Relaxed structures: MgSnSb2

Films of MgSnSb2 with (11-20) faces were cut to different thicknesses. Each has the bulk's composition, and bare surfaces. Indices refer to the conventional cell of the ordered crystal (R3m). The in-plane lattice was held at the bulk's, and all atoms relaxed.

The (11-20) surface of MgSnSb2 (R3m), 4.6 Å film, relaxed in PBEsol (VASP):
8
Lattice="7.8564 0.015 0 -2.7451 7.5383 0 0 0 15.3161" pbc="T T F"
Sb 6.316 4.003 5.983
Sb 3.681 0.14 6.466
Sn 4.214 2.801 7.222
Mg -1.338 6.283 7.578
Mg 0.035 2.513 7.738
Sn 2.841 6.57 8.094
Sb 2.309 3.909 8.85
Sb 7.688 0.234 9.333

The (11-20) surface of MgSnSb2 (R3m), 6.9 Å film, relaxed in PBEsol (VASP):
12
Lattice="7.8564 0.015 0 -2.7451 7.5383 0 0 0 17.6323" pbc="T T F"
Sb -1.342 3.727 6.122
Sb 3.987 0.023 6.366
Mg -1.286 6.381 7.012
Sn 4.221 2.687 7.19
Sb -0.05 0.282 8.816
Mg -0.679 3.015 8.816
Sb 2.167 3.903 8.816
Sn 2.452 6.797 8.816
Sn 4.221 2.687 10.443
Mg -1.286 6.381 10.62
Sb 3.987 0.023 11.266
Sb -1.342 3.727 11.51

The (11-20) surface of MgSnSb2 (R3m), 9.3 Å film, relaxed in PBEsol (VASP):
16
Lattice="7.8564 0.015 0 -2.7451 7.5383 0 0 0 19.9484" pbc="T T F"
Sb 6.429 3.812 5.913
Sb 1.213 7.499 6.531
Sn 4.238 2.711 7.056
Mg -1.268 6.242 7.32
Mg -0.444 2.887 8.427
Sb 2.325 3.839 8.822
Sn 2.596 6.738 8.871
Sb 0.055 0.247 9.108
Sb -1.317 4.016 10.841
Sb 3.698 0.07 11.126
Sn 3.968 2.968 11.078
Mg -1.816 6.656 11.521
Mg 0.104 2.473 12.629
Sn 2.866 6.48 12.893
Sb 2.585 3.73 13.418
Sb 7.802 0.043 14.035
